Computed properties of SnHg3Se2Te2 (Pm)

SnHg3Se2Te2 was derived from SnGe3Se2Te2 (Pm; itself made from GeSe by substitution) by replacing Ge by Hg.

Our DFT code relaxed the cell in rVV10, with our DFT code's soft PAW datasets, plane waves to 420 eV, Gaussian smearing of 0.1 eV.

Computing times, on virtual CPUs of a shared Intel Xeon (Granite Rapids) server
Method | k-points | One run
rVV10 (our DFT code) | 8×9×3 | 3.6 min on 2 CPUs
r2SCAN (VASP) | 8×9×3 | not given
One run is the wall time to compute the 8-atom cell from scratch, at fixed geometry with those k-points, plus any analysis of its bands, orbitals and charges, which differs between methods.

An atom moved by 0.9 Å as the cell relaxed, so its bonds may not be those that it was built with. The cell's proportions changed by 43% as it relaxed. The relaxed crystal lies within 0.1 Å of the higher symmetry P4mm. In a test of crystals so near a higher symmetry, about one in twenty had stopped over 1 meV per atom short of its minimum. The density of states is a broadened average over interpolated bands, and can be 20% or more from the value at the Fermi level itself. The geometry comes from the rVV10 functional, which tends to make lattice constants too large, by up to about 3%.

The crystal is monoclinic, Pm (No. 6), with a = 4.274 Å, b = 4.290 Å, c = 12.350 Å, β = 90.0°. Its sites are Hg 1b (0.749, 1/2, 0.8838), 1a (0.250, 0, 0.6178), 1b (0.752, 1/2, 0.3713); Se 1b (0.747, 1/2, 0.1357), 1a (1/4, 0, 0.3664); Sn 1a (0.252, 0, 0.1402); Te 1a (0.249, 0, 0.8747), 1b (0.750, 1/2, 0.6100).

Method | Formation energy (eV/atom) | Volume per atom (Å³) | Density of states at E_F (states/eV per atom)
rVV10 | −0.137 | 28.31 | 0.44

It has no band gap in rVV10, and the states at the Fermi level are mainly Te p and Se p.